Relaxed structures: GeSiO4

Hydrostatic pressure was applied to GeSiO4. The atoms and the lattice relaxed at each pressure.

GeSiO4 (C2), at 3 GPa, relaxed in PBEsol:
{"group": "C2", "cell": {"a": 4.713, "b": 8.759, "c": 8.094, "beta": 91.18}, "sites": [["Ge", "4c", 0.1376, 0.3376, 0.6928], ["O", "2a", 0, 0.6435, 0], ["O", "2b", 0, 0.3822, 0.5], ["O", "4c", 0.1098, 0.6933, 0.3179], ["O", "4c", 0.1303, 0.2949, 0.1694], ["O", "4c", 0.1984, 0.003, 0.2319], ["Si", "4c", 0.1379, 0.6583, 0.8211]]}

GeSiO4 (C2), at 6 GPa, relaxed in PBEsol:
{"group": "C2", "cell": {"a": 4.531, "b": 8.661, "c": 7.919, "beta": 90.8}, "sites": [["Ge", "4c", 0.1573, 0.3396, 0.691], ["O", "2a", 0, 0.6346, 0], ["O", "2b", 0, 0.3892, 0.5], ["O", "4c", 0.0905, 0.6898, 0.3254], ["O", "4c", 0.1141, 0.2988, 0.1623], ["O", "4c", 0.1603, 0.0035, 0.2332], ["Si", "4c", 0.1569, 0.6563, 0.8217]]}

GeSiO4 (C2), at 9 GPa, relaxed in PBEsol:
{"group": "C2", "cell": {"a": 4.381, "b": 8.605, "c": 7.811, "beta": 90.33}, "sites": [["Ge", "4c", 0.1709, 0.3417, 0.6891], ["O", "2a", 0, 0.6272, 0], ["O", "2b", 0, 0.3944, 0.5], ["O", "4c", 0.0774, 0.6877, 0.3302], ["O", "4c", 0.1043, 0.3014, 0.1579], ["O", "4c", 0.1326, 0.004, 0.2351], ["Si", "4c", 0.1698, 0.6545, 0.8222]]}

GeSiO4 (C2), at 12 GPa, relaxed in PBEsol:
{"group": "C2", "cell": {"a": 4.248, "b": 8.58, "c": 7.737, "beta": 90.12}, "sites": [["Ge", "4c", 0.1823, 0.6563, 0.3128], ["O", "2a", 0, 0.3794, 0], ["O", "2b", 0, 0.6012, 0.5], ["O", "4c", 0.0665, 0.3134, 0.6665], ["O", "4c", 0.0962, 0.6972, 0.8451], ["O", "4c", 0.1102, 0.9956, 0.7634], ["Si", "4c", 0.1804, 0.3471, 0.1773]]}
